Tetragonal Mn2RhGe from first principles

This crystal was derived from Mn2PtGe (P4/mmm) by replacing Pt by Rh.

Our DFT code relaxed the cell in r2SCAN, with our DFT code's soft PAW datasets, plane waves to 500 eV, Gaussian smearing of 0.1 eV. A copy was also relaxed with the hybrid HSE06 (our DFT code) and PBEsol (our DFT code).

Computing times, on virtual CPUs of a shared AMD EPYC server
Method | k-points | One run
r2SCAN (our DFT code) | 9×9×9 | 49 s on 1 CPU
PBEsol (our DFT code) | 9×9×9 | 34 s on 1 CPU
r2SCAN+SOC (VASP) | 9×9×9 | not given
r2SCAN+rVV10 (our DFT code) | 9×9×9 | 34 s on 1 CPU
MS-B86bl (VASP) | 9×9×9 | not given
HSE06 (our DFT code) | 7×7×7 | 75 s on 4 CPUs
HSE03 (our DFT code) | 7×7×7 | 70 s on 4 CPUs
PBEsol+DMFT (w2dynamics) | 16×16×16 | not given
One run is the wall time to compute the 4-atom cell from scratch, at fixed geometry with those k-points, plus any analysis of its bands, orbitals and charges, which differs between methods. DMFT's k-points and times are for primitive cells, which can have fewer atoms, and one run covers its bands and all the iterations of its loop.

r2SCAN tends to overstate a metal's moments. The formation energy's elemental references include antiferromagnetic fcc Mn. HSE06 tends to make a metal's bands too wide and its moments too large, so a GGA is often nearer to measurement. Bulk Mn2RhGe was computed with parallel spins. At its relaxed geometry under PBEsol, the lower of two antiparallel starts ends within 15 meV per magnetic atom, so the true order is left open. That test may not hold for r2SCAN, which finds much larger moments.

data_Mn2RhGe
_symmetry_space_group_name_H-M 'P4/mmm'
_symmetry_Int_Tables_number 123
_cell_length_a 3.845
_cell_length_b 3.845
_cell_length_c 3.834
_cell_angle_alpha 90
_cell_angle_beta 90
_cell_angle_gamma 90
loop_
_atom_site_label
_atom_site_fract_x
_atom_site_fract_y
_atom_site_fract_z
Mn1 0 0.5 0.5
Ge1 0.5 0.5 0
Rh1 0 0 0

Formation energy (eV/atom): r2SCAN gives −0.346, HSE06 gives −0.374, PBEsol gives −0.189
Spin moment per atom (μB): r2SCAN gives 1.90, HSE06 gives 2.06, PBEsol gives 1.31
Volume per atom (Å³): r2SCAN gives 14.17, HSE06 gives 14.78, PBEsol gives 12.74
Bulk modulus (GPa): HSE06 gives 116, PBEsol gives 202

It has no band gap in r2SCAN, and the states at the Fermi level are mainly Mn d and Rh d. It has none in HSE06 or HSE03 either. Dynamical mean-field theory (PBEsol+DMFT in w2dynamics; U = 6 eV and J = 0.76 eV on Mn d; U = 4.5 eV and J = 0.67 eV on Rh d) describes the paramagnet at 600 K. Such results depend on U and J. The paramagnet is a bad metal, in which d electrons of Mn scatter too strongly to form quasiparticles, so it has no mass enhancement. It has unscreened d moments of up to 3.4 μB.

At 0 K, r2SCAN finds no imaginary vibration at the zone centre.